Relaxed structures: WMo4Rh5

The amount of Hf in WMo4Rh5 was varied, by putting it in place of one Mo atom (site 2 of 2) in cells of 20 and 10 atoms. In each cell the atoms and the lattice relaxed.

Hf substituting for Mo (site 2 of 2) in WMo4Rh5 (P4/mmm), 12.5% Hf, relaxed in r2SCAN:
20
Lattice="-2.7492 2.7492 0 -2.7492 -2.7492 0 2.7492 0 19.5014" pbc="T T T"
Rh -1.375 -1.375 1.909
Rh -1.375 1.375 1.909
Mo -2.749 0 3.855
Mo 0 0 3.911
Rh -1.375 -1.375 5.76
Rh -1.375 1.375 5.76
Mo -2.749 0 7.805
Hf 0 0 7.802
Rh -1.375 -1.375 9.845
Rh -1.375 1.375 9.845
Mo 0 0 11.694
Mo -2.749 0 11.75
Rh -1.375 -1.375 13.683
Rh -1.375 1.375 13.683
Mo -2.749 0 15.606
Mo 0 0 15.599
Rh -1.375 -1.375 17.557
Rh -1.375 1.375 17.557
W -2.749 0 19.494
W 0 0 19.488

Hf substituting for Mo (site 2 of 2) in WMo4Rh5 (P4/mmm), 12.5% Hf, relaxed in PBEsol:
20
Lattice="-2.7354 2.7354 0 -2.7354 -2.7354 0 2.7354 0 19.3905" pbc="T T T"
Rh -1.368 -1.368 1.902
Rh -1.368 1.368 1.902
Mo -2.735 0 3.836
Mo 0 0 3.887
Rh -1.368 -1.368 5.728
Rh -1.368 1.368 5.728
Mo -2.735 0 7.761
Hf 0 0 7.758
Rh -1.368 -1.368 9.791
Rh -1.368 1.368 9.791
Mo 0 0 11.631
Mo -2.735 0 11.682
Rh -1.368 -1.368 13.605
Rh -1.368 1.368 13.605
Mo -2.735 0 15.515
Mo 0 0 15.509
Rh -1.368 -1.368 17.452
Rh -1.368 1.368 17.452
W -2.735 0 19.383
W 0 0 19.376

Hf substituting for Mo (site 2 of 2) in WMo4Rh5 (P4/mmm), 25% Hf, relaxed in r2SCAN (doubtful):
10
Lattice="2.7753 0 0 0 2.7753 0 0 0 19.4163" pbc="T T T"
Rh 1.388 1.388 1.885
Mo 0 0 3.844
Rh 1.388 1.388 5.698
Hf 0 0 7.768
Rh 1.388 1.388 9.839
Mo 0 0 11.692
Rh 1.388 1.388 13.642
Mo 0 0 15.543
Rh 1.388 1.388 17.479
W 0 0 19.398

Hf substituting for Mo (site 2 of 2) in WMo4Rh5 (P4/mmm), 25% Hf, relaxed in PBEsol:
10
Lattice="2.7596 0 0 0 2.7596 0 0 0 19.3308" pbc="T T T"
Rh 1.38 1.38 1.876
Mo 0 0 3.825
Rh 1.38 1.38 5.661
Hf 0 0 7.735
Rh 1.38 1.38 9.81
Mo 0 0 11.644
Rh 1.38 1.38 13.585
Mo 0 0 15.474
Rh 1.38 1.38 17.398
W 0 0 19.311

Hf substituting for Mo (site 2 of 2) in WMo4Rh5 (P4/mmm), 25% Hf, relaxed in HSE06:
10
Lattice="2.7642 0 0 0 2.7642 0 0 0 19.309" pbc="T T T"
Rh 1.382 1.382 1.887
Mo 0 0 3.828
Rh 1.382 1.382 5.682
Hf 0 0 7.729
Rh 1.382 1.382 9.771
Mo 0 0 11.625
Rh 1.382 1.382 13.562
Mo 0 0 15.454
Rh 1.382 1.382 17.374
W 0 0 19.289
